Relaxed structures: WS2

In WS2, one S atom in 24 (site 1 of 2) was replaced by P, As or Se. All runs used one cell of 36 atoms, in which the atoms and the lattice relaxed.

P substituting for S (site 1 of 2) in WS2 (R3m), 1 in 24, relaxed in r2SCAN+D3(BJ):
36
Lattice="6.353 1.8392 -6.0948 1.5837 -6.4214 -6.0948 -7.955 -0.9143 -6.1076" pbc="T T T"
W -0.02 -5.495 -18.291
S -3.191 -5.509 -13.735
S -0.013 -5.5 -13.736
S -1.594 -2.742 -13.735
S 1.57 -2.741 -13.732
W -4.781 -4.586 -12.194
W -1.596 -4.586 -12.179
W 1.57 -4.587 -12.177
W 4.76 -4.582 -12.191
W -3.189 -1.827 -12.194
W -0.014 -1.821 -12.183
W 3.164 -1.827 -12.19
S -6.374 -5.499 -10.644
S -3.193 -5.5 -10.634
P -0.013 -5.5 -10.586
S 3.169 -5.5 -10.634
S -4.776 -2.75 -10.643
S -1.603 -2.746 -10.634
S 1.576 -2.746 -10.634
S 4.756 -2.746 -10.639
S -3.194 0.009 -10.644
S -0.02 0.012 -10.633
S -1.596 -4.586 -7.645
S 1.584 -4.589 -7.642
S -6.365 -1.832 -7.645
S -3.194 -1.828 -7.637
S 0.002 -1.829 -7.638
S 3.179 -1.835 -7.636
S 1.585 0.913 -7.638
S 4.766 0.922 -7.642
W -0.005 -3.67 -6.096
W -4.783 -0.917 -6.088
W -1.595 -0.905 -6.083
W 1.591 -0.919 -6.087
S -3.187 -1.832 -4.539
S -0.005 -1.834 -4.54

P substituting for S (site 1 of 2) in WS2 (R3m), 1 in 24, relaxed in PBE+D3(BJ):
36
Lattice="6.3272 1.8316 -5.9425 1.5774 -6.3953 -5.9425 -7.9218 -0.9109 -5.9541" pbc="T T T"
S -3.177 -5.486 -13.443
S -0.012 -5.478 -13.44
S -1.587 -2.732 -13.443
S 1.565 -2.732 -13.439
W -4.761 -4.567 -11.89
W -1.589 -4.567 -11.873
W 1.565 -4.568 -11.871
W 4.741 -4.563 -11.888
W 7.902 -4.562 -11.881
W -3.175 -1.82 -11.89
W -0.013 -1.815 -11.878
W 3.152 -1.82 -11.885
S -6.347 -5.478 -10.326
S -3.178 -5.478 -10.316
P -0.012 -5.478 -10.259
S 3.156 -5.478 -10.316
S -4.755 -2.739 -10.325
S -1.595 -2.736 -10.316
S 1.571 -2.735 -10.315
S 4.738 -2.735 -10.321
S -3.179 0.008 -10.326
S -0.019 0.011 -10.317
S -1.587 -4.568 -7.508
S 1.576 -4.57 -7.506
S -6.337 -1.826 -7.506
S -3.179 -1.821 -7.497
S 0 -1.821 -7.498
S 3.164 -1.827 -7.497
S 1.578 0.91 -7.498
S 4.746 0.921 -7.506
W -0.005 -3.656 -5.945
W -4.762 -0.913 -5.936
W -1.588 -0.903 -5.929
W 1.583 -0.914 -5.934
S -3.173 -1.824 -4.373
S -0.006 -1.826 -4.374

As substituting for S (site 1 of 2) in WS2 (R3m), 1 in 24, relaxed in r2SCAN+D3(BJ):
36
Lattice="6.3596 1.8413 -6.1111 1.5851 -6.4282 -6.1111 -7.9638 -0.9152 -6.1244" pbc="T T T"
S -3.198 -5.513 -13.773
S -1.599 -2.743 -13.773
S 1.571 -2.743 -13.771
S -0.013 -5.505 -13.745
W -4.788 -4.589 -12.23
W -1.613 -4.582 -12.216
W 1.587 -4.583 -12.216
W 4.767 -4.587 -12.229
W 7.943 -4.586 -12.22
W -3.194 -1.829 -12.23
W -0.015 -1.823 -12.221
S -6.382 -5.506 -10.681
S -3.201 -5.506 -10.672
S 3.177 -5.505 -10.674
S -4.784 -2.751 -10.681
S -1.607 -2.745 -10.672
S 1.58 -2.745 -10.673
S 4.761 -2.749 -10.678
S -3.197 0.01 -10.681
S -0.02 0.012 -10.673
As -0.012 -5.506 -10.483
S -1.6 -4.589 -7.663
S 1.59 -4.592 -7.659
S -6.372 -1.834 -7.666
S -3.199 -1.83 -7.66
S 0.003 -1.834 -7.661
S 3.181 -1.837 -7.655
S 1.59 0.914 -7.661
S 4.772 0.919 -7.659
W -3.194 -3.669 -6.117
W -0.004 -3.676 -6.118
W -4.788 -0.917 -6.11
W -1.597 -0.924 -6.105
W 1.592 -0.919 -6.109
S -3.193 -1.837 -4.562
S -0.003 -1.841 -4.563

As substituting for S (site 1 of 2) in WS2 (R3m), 1 in 24, relaxed in PBE+D3(BJ):
36
Lattice="6.3334 1.8339 -5.9595 1.5785 -6.4018 -5.9595 -7.9312 -0.9114 -5.9726" pbc="T T T"
S -3.186 -5.49 -13.483
S -0.013 -5.483 -13.456
S -1.594 -2.732 -13.483
S 1.565 -2.732 -13.482
W -4.768 -4.57 -11.926
W -1.606 -4.563 -11.915
W 1.58 -4.564 -11.915
W 4.747 -4.568 -11.926
W -3.181 -1.822 -11.926
W -0.015 -1.816 -11.919
S -6.356 -5.484 -10.365
S -3.186 -5.483 -10.356
S 3.162 -5.482 -10.358
S -4.765 -2.739 -10.364
S -1.599 -2.735 -10.356
S 1.572 -2.735 -10.357
S 4.741 -2.737 -10.361
S -3.184 0.01 -10.365
S -0.02 0.012 -10.358
As -0.012 -5.483 -10.157
S -1.593 -4.571 -7.525
S 1.583 -4.573 -7.521
S -6.346 -1.827 -7.528
S -3.185 -1.823 -7.522
S 0.002 -1.826 -7.523
S 3.167 -1.829 -7.516
S 1.583 0.912 -7.523
S 4.752 0.916 -7.521
W 1.577 -6.401 -5.959
W -3.181 -3.654 -5.965
W -0.004 -3.662 -5.967
W -4.768 -0.913 -5.96
W -1.59 -0.92 -5.955
W 1.584 -0.914 -5.957
S -3.179 -1.828 -4.398
S -0.005 -1.832 -4.398

Se substituting for S (site 1 of 2) in WS2 (R3m), 1 in 24, relaxed in r2SCAN+D3(BJ):
36
Lattice="6.3482 1.8327 -6.2172 1.5869 -6.414 -6.2172 -7.9353 -0.9164 -6.2174" pbc="T T T"
S -3.175 -5.497 -13.984
S -0.001 -5.497 -13.951
S -1.588 -2.749 -13.984
S 1.584 -2.748 -13.987
W -4.764 -4.581 -12.428
W -1.604 -4.572 -12.418
W 1.604 -4.572 -12.421
W 4.765 -4.581 -12.432
W -3.176 -1.831 -12.428
W -0.001 -1.831 -12.427
W 3.172 -1.832 -12.431
W -1.586 0.916 -12.431
S -6.35 -5.5 -10.871
S -3.189 -5.498 -10.866
S 3.19 -5.498 -10.87
S -4.762 -2.748 -10.869
S -1.594 -2.736 -10.866
S 1.592 -2.738 -10.868
S 4.762 -2.749 -10.873
S -3.173 0.003 -10.871
S -0.002 0.001 -10.869
Se 0.001 -5.498 -10.705
S -1.591 -4.579 -7.771
S 1.592 -4.581 -7.769
S -6.346 -1.834 -7.77
S -3.176 -1.831 -7.769
S 0.001 -1.833 -7.77
S 3.174 -1.832 -7.77
S 1.588 0.916 -7.77
S 4.763 0.911 -7.769
W 0.002 -3.669 -6.215
W -4.763 -0.916 -6.209
W -1.587 -0.935 -6.203
W 1.588 -0.917 -6.211
S -3.181 -1.842 -4.651
S 0.008 -1.846 -4.652

Se substituting for S (site 1 of 2) in WS2 (R3m), 1 in 24, relaxed in PBE+D3(BJ):
36
Lattice="6.3235 1.8262 -6.0617 1.5802 -6.3894 -6.0617 -7.9059 -0.9126 -6.0631" pbc="T T T"
S -3.165 -5.475 -13.688
S -0.002 -5.476 -13.658
S -1.584 -2.737 -13.688
S 1.577 -2.736 -13.69
W -4.746 -4.562 -12.117
W -1.598 -4.554 -12.111
W 1.596 -4.554 -12.114
W 4.745 -4.563 -12.121
W -3.165 -1.824 -12.117
W -0.003 -1.824 -12.117
W 3.158 -1.823 -12.12
W -1.581 0.913 -12.12
S -6.328 -5.479 -10.547
S -3.176 -5.477 -10.543
S 3.174 -5.476 -10.547
S -4.746 -2.737 -10.545
S -1.588 -2.727 -10.543
S 1.584 -2.728 -10.545
S 4.742 -2.738 -10.549
S -3.162 0.004 -10.547
S -0.003 0.002 -10.546
Se 0 -5.477 -10.382
S -1.587 -4.561 -7.627
S 1.588 -4.563 -7.625
S -6.324 -1.826 -7.628
S -3.165 -1.824 -7.629
S 0.001 -1.826 -7.629
S 3.162 -1.826 -7.627
S 1.582 0.912 -7.629
S 4.745 0.906 -7.625
W 0.001 -3.654 -6.06
W -4.745 -0.912 -6.055
W -1.581 -0.931 -6.052
W 1.582 -0.913 -6.056
S -3.169 -1.834 -4.483
S 0.006 -1.837 -4.485
